Ba2HfZr2O8 (C2/m)

This crystal was modelled from Ba2Hf3O8 (C2/m) by replacing 66.7% of the Hf by Zr in an ordered pattern.

Method
We optimised the atoms and lattice with plane-wave r2SCAN in VASP, keeping the symmetry. We then ran the hybrid HSE06 (VASP) on the result. For comparison we relaxed it with PBEsol (VASP).

Computing times, on virtual CPUs of a shared AMD EPYC server
Method | k-points | One run
r2SCAN (VASP) | 5×5×5 | 4.9 min on 4 CPUs
PBEsol (VASP) | 5×5×5 | 4 min on 2 CPUs
OFR2 (VASP) | 5×5×5 | 2.6 min on 4 CPUs
HSE06 (VASP) | 3×3×3 | 11 min on 16 CPUs
DSH (VASP) | 3×3×3 | 22 min on 16 CPUs
One run is the wall time to compute the 13-atom cell from scratch, at fixed geometry with those k-points, plus any analysis of its bands, orbitals and charges, which differs between methods. One run of DSH (VASP) leaves out the run for its permittivity.

Structure
data_Ba2HfZr2O8
_symmetry_space_group_name_H-M 'C2/m'
_symmetry_Int_Tables_number 12
_cell_length_a 12.535
_cell_length_b 6.635
_cell_length_c 5.513
_cell_angle_alpha 90
_cell_angle_beta 110.49
_cell_angle_gamma 90
loop_
_atom_site_label
_atom_site_fract_x
_atom_site_fract_y
_atom_site_fract_z
O1 0.0911 0 0.4004
O2 0.3982 0 0.5233
O3 0.4048 0.287 0.1109
Ba1 0.7187 0 0.1635
Hf1 0 0 0
Zr1 0 0.2617 0.5

Stability
At 0 K, the machine-learned potential MACE-MPA-0 finds no imaginary vibration in a supercell of 26 atoms. Its r2SCAN energy of mixing from Ba2Hf3O8 and Ba2Zr3O8 in the C2/m structure is −4 meV/atom.

Properties
Property | r2SCAN | HSE06 | PBEsol
Band gap (eV) | 4.48 | 5.57 | 3.91
Formation energy (eV/atom) | −3.630 | n/a | −3.410
Volume per atom (Å³) | 16.52 | n/a | 16.19
Bulk modulus (GPa) | 110 | n/a | 111
Harmonic-mean electron mass (m_e) | 1.216 | n/a | n/a
Shear modulus (GPa) | 41 | n/a | 41

In r2SCAN the gap is indirect; the valence edge is mainly O p; the conduction edge is mainly Zr d.